Hexagonal NiMoN2 from first principles

This crystal was modelled from ZnMoN2 (P63/mmc) by replacing Zn by Ni.

How was it computed?
We optimised the atoms and lattice with plane-wave r2SCAN in our DFT code, keeping the symmetry. For comparison we relaxed it with the hybrid HSE06 (our DFT code) and PBEsol (our DFT code).

Computing times, on virtual CPUs of a shared AMD EPYC server
Method | k-points | One run
r2SCAN (our DFT code) | 14×14×3 | 35 s on 1 CPU
r2SCAN (VASP) | 14×14×3 | not given
PBEsol (our DFT code) | 14×14×3 | 28 s on 1 CPU
r2SCAN (our DFT code, second run) | 14×14×3 | 27 s on 1 CPU
r2SCAN-L (VASP) | 14×14×3 | not given
HISS (our DFT code) | 13×13×3 | 48 s on 8 CPUs
HSE06 (our DFT code) | 13×13×3 | 37 s on 8 CPUs
One run is the wall time to compute the 8-atom cell from scratch, at fixed geometry with those k-points, plus any analysis of its bands, orbitals and charges, which differs between methods.

A machine-learned potential finds that this structure, once disturbed, distorts and gains at least 193 meV per atom. r2SCAN tends to overstate a metal's moments. HSE06 tends to make a metal's bands too wide and its moments too large, so a GGA is often nearer to measurement. Bulk NiMoN2 was computed with parallel spins. At its relaxed geometry under PBEsol, the lower of two antiparallel starts ends about 35 meV per magnetic atom lower, so the moment, gap and stability given are not the ground state's. That test may not hold for r2SCAN, which finds much larger moments.

What does the calculation predict?
Method | Formation energy (eV/atom) | Spin moment per atom (μB) | Volume per atom (Å³) | Bulk modulus (GPa)
r2SCAN | −0.260 | 0.48 | 9.46 | n/a
HSE06 | −0.358 | 0.50 | 9.37 | n/a
PBEsol | −0.125 | 0.41 | 9.18 | 260

It has no band gap in r2SCAN, and the states at the Fermi level are mainly Ni d and Mo d. It has none in HSE06 either.

What is known of its stability?
At 0 K, r2SCAN finds no imaginary vibration at the zone centre, though the machine-learned potential MACE-MPA-0 finds it unstable, with imaginary vibration at the zone centre (down to 158i cm⁻¹).

Where are the atoms?
The crystal is hexagonal (P63/mmc). Its primitive cell in POSCAR format:
NiMoN2
1.0
1.4438 0 2.5008
-2.8877 0 0
0 -10.4779 0
N Ni Mo
4 2 2
Direct
0.3333 0.6667 0.6269
0.6667 0.3333 0.3731
0.6667 0.3333 0.1269
0.3333 0.6667 0.8731
0 0 0
0 0 0.5
0.3333 0.6667 0.25
0.6667 0.3333 0.75